Relaxed structures: Ga5Al3As8

One point defect at a time was put into Ga5Al3As8: As-on-Al antisite (site 3 of 3); As-on-Ga antisite (site 2 of 5); Ga vacancy (site 4 of 5). The perfect cell has 48 atoms. Its lattice was held, and the atoms relaxed.

A neutral As-on-Al antisite (site 3 of 3) in Ga5Al3As8 (P3m1), 48-atom cell, relaxed in r2SCAN (VASP):
{"group": "P31m", "cell": {"a": 6.926, "c": 26.348}, "sites": [["Al", "2b", "1/3", "2/3", 0.3746], ["Al", "3c", 0, 0.3329, 0.7508], ["Al", "3c", 0, 0.3366, 0.2486], ["As", "1a", 0, 0, 0.0312], ["As", "1a", 0, 0, 0.2748], ["As", "1a", 0, 0, 0.3751], ["As", "1a", 0, 0, 0.5313], ["As", "1a", 0, 0, 0.7816], ["As", "2b", "1/3", "2/3", 0.0303], ["As", "2b", "1/3", "2/3", 0.2813], ["As", "2b", "1/3", "2/3", 0.5333], ["As", "2b", "1/3", "2/3", 0.7815], ["As", "3c", 0, 0.3324, 0.6574], ["As", "3c", 0, 0.3331, 0.9062], ["As", "3c", 0, 0.3353, 0.1553], ["As", "3c", 0, 0.3501, 0.409], ["Ga", "1a", 0, 0, 0.1247], ["Ga", "1a", 0, 0, 0.6249], ["Ga", "1a", 0, 0, 0.8748], ["Ga", "2b", "1/3", "2/3", 0.1234], ["Ga", "2b", "1/3", "2/3", 0.6265], ["Ga", "2b", "1/3", "2/3", 0.8749], ["Ga", "3c", 0, 0.3326, 0.9995], ["Ga", "3c", 0, 0.3365, 0.5018]]}

A neutral As-on-Al antisite (site 3 of 3) in Ga5Al3As8 (P3m1), 48-atom cell, relaxed in PBE (GPAW):
{"group": "P31m", "cell": {"a": 7.031, "c": 26.711}, "sites": [["Al", "2b", "1/3", "2/3", 0.3744], ["Al", "3c", 0, 0.333, 0.7507], ["Al", "3c", 0, 0.3365, 0.2491], ["As", "1a", 0, 0, 0.0316], ["As", "1a", 0, 0, 0.2755], ["As", "1a", 0, 0, 0.3748], ["As", "1a", 0, 0, 0.5312], ["As", "1a", 0, 0, 0.7811], ["As", "2b", "1/3", "2/3", 0.0307], ["As", "2b", "1/3", "2/3", 0.2813], ["As", "2b", "1/3", "2/3", 0.5329], ["As", "2b", "1/3", "2/3", 0.781], ["As", "3c", 0, 0.3325, 0.6576], ["As", "3c", 0, 0.3332, 0.9061], ["As", "3c", 0, 0.3351, 0.1562], ["As", "3c", 0, 0.3497, 0.4081], ["Ga", "1a", 0, 0, 0.1254], ["Ga", "1a", 0, 0, 0.6251], ["Ga", "1a", 0, 0, 0.8746], ["Ga", "2b", "1/3", "2/3", 0.124], ["Ga", "2b", "1/3", "2/3", 0.6264], ["Ga", "2b", "1/3", "2/3", 0.8747], ["Ga", "3c", 0, 0.3326, 0.9996], ["Ga", "3c", 0, 0.3361, 0.5013]]}

A neutral As-on-Ga antisite (site 2 of 5) in Ga5Al3As8 (P3m1), 48-atom cell, relaxed in r2SCAN (VASP):
{"group": "P31m", "cell": {"a": 6.926, "c": 26.348}, "sites": [["Al", "1a", 0, 0, 0.2504], ["Al", "1a", 0, 0, 0.7507], ["Al", "2b", "1/3", "2/3", 0.2483], ["Al", "2b", "1/3", "2/3", 0.7521], ["Al", "3c", 0, 0.6637, 0.3733], ["As", "1a", 0, 0, 0.1566], ["As", "1a", 0, 0, 0.3988], ["As", "1a", 0, 0, 0.4997], ["As", "1a", 0, 0, 0.6568], ["As", "1a", 0, 0, 0.9069], ["As", "2b", "1/3", "2/3", 0.1553], ["As", "2b", "1/3", "2/3", 0.4059], ["As", "2b", "1/3", "2/3", 0.6588], ["As", "2b", "1/3", "2/3", 0.9069], ["As", "3c", 0, 0.6511, 0.534], ["As", "3c", 0, 0.6639, 0.28], ["As", "3c", 0, 0.667, 0.0312], ["As", "3c", 0, 0.6675, 0.7823], ["Ga", "1a", 0, 0, 0.0001], ["Ga", "2b", "1/3", "2/3", 0.0002], ["Ga", "2b", "1/3", "2/3", 0.4992], ["Ga", "3c", 0, 0.6634, 0.6269], ["Ga", "3c", 0, 0.6671, 0.8757], ["Ga", "3c", 0, 0.6678, 0.1243]]}

A neutral As-on-Ga antisite (site 2 of 5) in Ga5Al3As8 (P3m1), 48-atom cell, relaxed in PBE (GPAW):
{"group": "P31m", "cell": {"a": 7.031, "c": 26.711}, "sites": [["Al", "1a", 0, 0, 0.2509], ["Al", "1a", 0, 0, 0.7507], ["Al", "2b", "1/3", "2/3", 0.2488], ["Al", "2b", "1/3", "2/3", 0.7519], ["Al", "3c", 0, 0.6641, 0.373], ["As", "1a", 0, 0, 0.1574], ["As", "1a", 0, 0, 0.3986], ["As", "1a", 0, 0, 0.4992], ["As", "1a", 0, 0, 0.6573], ["As", "1a", 0, 0, 0.9067], ["As", "2b", "1/3", "2/3", 0.1561], ["As", "2b", "1/3", "2/3", 0.4051], ["As", "2b", "1/3", "2/3", 0.6589], ["As", "2b", "1/3", "2/3", 0.9067], ["As", "3c", 0, 0.654, 0.5337], ["As", "3c", 0, 0.664, 0.28], ["As", "3c", 0, 0.667, 0.0315], ["As", "3c", 0, 0.6673, 0.7817], ["Ga", "1a", 0, 0, 0.0002], ["Ga", "2b", "1/3", "2/3", 0.0003], ["Ga", "2b", "1/3", "2/3", 0.4988], ["Ga", "3c", 0, 0.664, 0.627], ["Ga", "3c", 0, 0.6669, 0.8754], ["Ga", "3c", 0, 0.6677, 0.1249]]}

A neutral Ga vacancy (site 4 of 5) in Ga5Al3As8 (P3m1), 48-atom cell, spin-polarized, relaxed in r2SCAN (VASP):
{"group": "P31m", "cell": {"a": 6.926, "c": 26.348}, "sites": [["Al", "1a", 0, 0, 0.2496], ["Al", "1a", 0, 0, 0.7512], ["Al", "2b", "1/3", "2/3", 0.2485], ["Al", "2b", "1/3", "2/3", 0.7521], ["Al", "3c", 0, 0.6663, 0.3746], ["As", "1a", 0, 0, 0.1562], ["As", "1a", 0, 0, 0.4061], ["As", "1a", 0, 0, 0.6572], ["As", "1a", 0, 0, 0.9141], ["As", "2b", "1/3", "2/3", 0.1544], ["As", "2b", "1/3", "2/3", 0.4062], ["As", "2b", "1/3", "2/3", 0.6578], ["As", "2b", "1/3", "2/3", 0.907], ["As", "3c", 0, 0.6659, 0.2808], ["As", "3c", 0, 0.6665, 0.5318], ["As", "3c", 0, 0.6681, 0.7828], ["As", "3c", 0, 0.6882, 0.0286], ["Ga", "1a", 0, 0, 0.5], ["Ga", "2b", "1/3", "2/3", 0.0003], ["Ga", "2b", "1/3", "2/3", 0.5], ["Ga", "3c", 0, 0.6663, 0.6256], ["Ga", "3c", 0, 0.6692, 0.1215], ["Ga", "3c", 0, 0.6739, 0.8772]]}

A neutral Ga vacancy (site 4 of 5) in Ga5Al3As8 (P3m1), 48-atom cell, spin-polarized, relaxed in PBE (GPAW) (doubtful):
{"group": "P31m", "cell": {"a": 7.031, "c": 26.711}, "sites": [["Al", "1a", 0, 0, 0.2501], ["Al", "1a", 0, 0, 0.7506], ["Al", "2b", "1/3", "2/3", 0.2492], ["Al", "2b", "1/3", "2/3", 0.7515], ["Al", "3c", 0, 0.6663, 0.3742], ["As", "1a", 0, 0, 0.1573], ["As", "1a", 0, 0, 0.4052], ["As", "1a", 0, 0, 0.657], ["As", "1a", 0, 0, 0.9189], ["As", "2b", "1/3", "2/3", 0.1556], ["As", "2b", "1/3", "2/3", 0.4053], ["As", "2b", "1/3", "2/3", 0.6576], ["As", "2b", "1/3", "2/3", 0.9068], ["As", "3c", 0, 0.666, 0.2809], ["As", "3c", 0, 0.6666, 0.5312], ["As", "3c", 0, 0.6677, 0.7821], ["As", "3c", 0, 0.6948, 0.0294], ["Ga", "1a", 0, 0, 0.4991], ["Ga", "2b", "1/3", "2/3", 0.001], ["Ga", "2b", "1/3", "2/3", 0.4992], ["Ga", "3c", 0, 0.6663, 0.6251], ["Ga", "3c", 0, 0.6683, 0.1222], ["Ga", "3c", 0, 0.6823, 0.8766]]}
